Relaxed structures: HfZrAu2Ge4

One point defect at a time was put into HfZrAu2Ge4: Zr vacancy; Hf vacancy; Au-on-Hf antisite. The perfect cell has 32 atoms. Its lattice was held, and the atoms relaxed.

HfZrAu2Ge4 (P4mm), relaxed in r2SCAN:
{"group": "P4mm", "cell": {"a": 3.904, "c": 9.436}, "sites": [["Au", "2c", 0, 0.5, 0.2693], ["Ge", "1a", 0, 0, 0.4766], ["Ge", "1b", 0.5, 0.5, 0.0617], ["Ge", "2c", 0, 0.5, 0.7729], ["Hf", "1a", 0, 0, 0.9992], ["Zr", "1b", 0.5, 0.5, 0.5438]]}

HfZrAu2Ge4 (P4mm), relaxed in PBEsol:
{"group": "P4mm", "cell": {"a": 3.896, "c": 9.249}, "sites": [["Au", "2c", 0, 0.5, 0.2695], ["Ge", "1a", 0, 0, 0.0593], ["Ge", "1b", 0.5, 0.5, 0.4797], ["Ge", "2c", 0, 0.5, 0.7724], ["Hf", "1b", 0.5, 0.5, 0.0012], ["Zr", "1a", 0, 0, 0.5416]]}

A neutral Zr vacancy in HfZrAu2Ge4 (P4mm), 32-atom cell, relaxed in r2SCAN:
{"group": "I4mm", "cell": {"a": 7.808, "c": 18.873}, "sites": [["Au", "8d", 0, 0.2502, 0.1155], ["Au", "8d", 0, 0.2507, 0.6117], ["Ge", "2a", 0, 0, 0.2201], ["Ge", "2a", 0, 0, 0.7169], ["Ge", "4b", 0, 0.5, 0.2205], ["Ge", "8c", 0.2438, 0.2438, 0.5108], ["Ge", "8d", 0, 0.2479, 0.8631], ["Ge", "8d", 0, 0.2497, 0.3677], ["Hf", "8c", 0.2492, 0.2492, 0.2502], ["Zr", "2a", 0, 0, 0.9784], ["Zr", "4b", 0, 0.5, 0.4786]]}

A neutral Zr vacancy in HfZrAu2Ge4 (P4mm), 32-atom cell, relaxed in PBEsol:
{"group": "I4mm", "cell": {"a": 7.791, "c": 18.498}, "sites": [["Au", "8d", 0, 0.2501, 0.1138], ["Au", "8d", 0, 0.2509, 0.6136], ["Ge", "2a", 0, 0, 0.22], ["Ge", "2a", 0, 0, 0.7193], ["Ge", "4b", 0, 0.5, 0.2217], ["Ge", "8c", 0.2408, 0.2408, 0.5085], ["Ge", "8d", 0, 0.2484, 0.8635], ["Ge", "8d", 0, 0.2492, 0.3681], ["Hf", "8c", 0.2481, 0.2481, 0.2494], ["Zr", "2a", 0, 0, 0.9801], ["Zr", "4b", 0, 0.5, 0.4798]]}

A neutral Hf vacancy in HfZrAu2Ge4 (P4mm), 32-atom cell, relaxed in r2SCAN:
{"group": "I4mm", "cell": {"a": 7.808, "c": 18.873}, "sites": [["Au", "8d", 0, 0.2502, 0.3654], ["Au", "8d", 0, 0.2506, 0.8688], ["Ge", "2a", 0, 0, 0.2612], ["Ge", "2a", 0, 0, 0.7638], ["Ge", "4b", 0, 0.5, 0.2608], ["Ge", "8c", 0.2435, 0.2435, 0.9703], ["Ge", "8d", 0, 0.248, 0.614], ["Ge", "8d", 0, 0.2515, 0.1093], ["Hf", "2a", 0, 0, 0.5001], ["Hf", "4b", 0, 0.5, 0.4994], ["Zr", "8c", 0.2494, 0.2494, 0.2282]]}

A neutral Hf vacancy in HfZrAu2Ge4 (P4mm), 32-atom cell, relaxed in PBEsol:
{"group": "I4mm", "cell": {"a": 7.791, "c": 18.498}, "sites": [["Au", "8d", 0, 0.2501, 0.3668], ["Au", "8d", 0, 0.2509, 0.8668], ["Ge", "2a", 0, 0, 0.2611], ["Ge", "2a", 0, 0, 0.7611], ["Ge", "4b", 0, 0.5, 0.2591], ["Ge", "8c", 0.2404, 0.2404, 0.9722], ["Ge", "8d", 0, 0.2483, 0.6139], ["Ge", "8d", 0, 0.2506, 0.1097], ["Hf", "2a", 0, 0, 0.4984], ["Hf", "4b", 0, 0.5, 0.4984], ["Zr", "8c", 0.2485, 0.2485, 0.2292]]}

A neutral Au-on-Hf antisite in HfZrAu2Ge4 (P4mm), 32-atom cell, relaxed in r2SCAN:
{"group": "I4mm", "cell": {"a": 7.808, "c": 18.873}, "sites": [["Au", "2a", 0, 0, 0.0241], ["Au", "8d", 0, 0.2505, 0.8665], ["Au", "8d", 0, 0.2508, 0.363], ["Ge", "2a", 0, 0, 0.2606], ["Ge", "2a", 0, 0, 0.7624], ["Ge", "4b", 0, 0.5, 0.2594], ["Ge", "8c", 0.2485, 0.2485, 0.9662], ["Ge", "8d", 0, 0.2453, 0.6128], ["Ge", "8d", 0, 0.2664, 0.115], ["Hf", "2a", 0, 0, 0.5008], ["Hf", "4b", 0, 0.5, 0.4987], ["Zr", "8c", 0.2499, 0.2499, 0.7276]]}

A neutral Au-on-Hf antisite in HfZrAu2Ge4 (P4mm), 32-atom cell, relaxed in PBEsol:
{"group": "I4mm", "cell": {"a": 7.791, "c": 18.498}, "sites": [["Au", "2a", 0, 0, 0.0147], ["Au", "8d", 0, 0.2507, 0.3649], ["Au", "8d", 0, 0.2508, 0.865], ["Ge", "2a", 0, 0, 0.2601], ["Ge", "2a", 0, 0, 0.7596], ["Ge", "4b", 0, 0.5, 0.2581], ["Ge", "8c", 0.2468, 0.2468, 0.9691], ["Ge", "8d", 0, 0.2454, 0.6136], ["Ge", "8d", 0, 0.2621, 0.1142], ["Hf", "2a", 0, 0, 0.4996], ["Hf", "4b", 0, 0.5, 0.4984], ["Zr", "8c", 0.2486, 0.2486, 0.2286]]}
